Relaxed structures: CrPt2CoO4

Biaxial strain was applied to CrPt2CoO4 in the (010) plane. Positive strain is tensile. Indices refer to the conventional cell of the ordered crystal (P-1). The atoms and the rest of the lattice relaxed, so that the only stress is the imposed one.

CrPt2CoO4 (P-1), +0.8% biaxial strain in the (010) plane, spin-polarized, relaxed in PBEsol:
{"group": "P-1", "cell": {"a": 2.851, "b": 4.864, "c": 6.281, "alpha": 97.83, "beta": 103.06, "gamma": 90.23}, "sites": [["Co", "1d", 0.5, 0, 0], ["Cr", "1c", 0, 0.5, 0], ["O", "2i", 0.0839, 0.1888, 0.1664], ["O", "2i", 0.4136, 0.2996, 0.8278], ["Pt", "2i", 0.2488, 0.2442, 0.497]]}

CrPt2CoO4 (P-1), +1.6% biaxial strain in the (010) plane, spin-polarized, relaxed in PBEsol:
{"group": "P-1", "cell": {"a": 2.874, "b": 4.827, "c": 6.331, "alpha": 98.24, "beta": 103.05, "gamma": 90.19}, "sites": [["Co", "1d", 0.5, 0, 0], ["Cr", "1c", 0, 0.5, 0], ["O", "2i", 0.084, 0.189, 0.167], ["O", "2i", 0.4136, 0.3001, 0.8275], ["Pt", "2i", 0.2489, 0.2445, 0.4972]]}

CrPt2CoO4 (P-1), +2.4% biaxial strain in the (010) plane, spin-polarized, relaxed in PBEsol:
{"group": "P-1", "cell": {"a": 2.896, "b": 4.791, "c": 6.381, "alpha": 98.62, "beta": 103.05, "gamma": 90.15}, "sites": [["Co", "1d", 0.5, 0, 0], ["Cr", "1c", 0, 0.5, 0], ["O", "2i", 0.0842, 0.1892, 0.1676], ["O", "2i", 0.4137, 0.3006, 0.8273], ["Pt", "2i", 0.2489, 0.2448, 0.4973]]}

CrPt2CoO4 (P-1), +2.4% biaxial strain in the (010) plane, other dimensions held, spin-polarized, relaxed in PBEsol:
{"group": "P-1", "cell": {"a": 2.896, "b": 4.905, "c": 6.381, "alpha": 97.57, "beta": 103.06, "gamma": 90.27}, "sites": [["Co", "1d", 0.5, 0, 0], ["Cr", "1c", 0, 0.5, 0], ["O", "2i", 0.0839, 0.1879, 0.1662], ["O", "2i", 0.4139, 0.3011, 0.8285], ["Pt", "2i", 0.249, 0.2439, 0.4972]]}
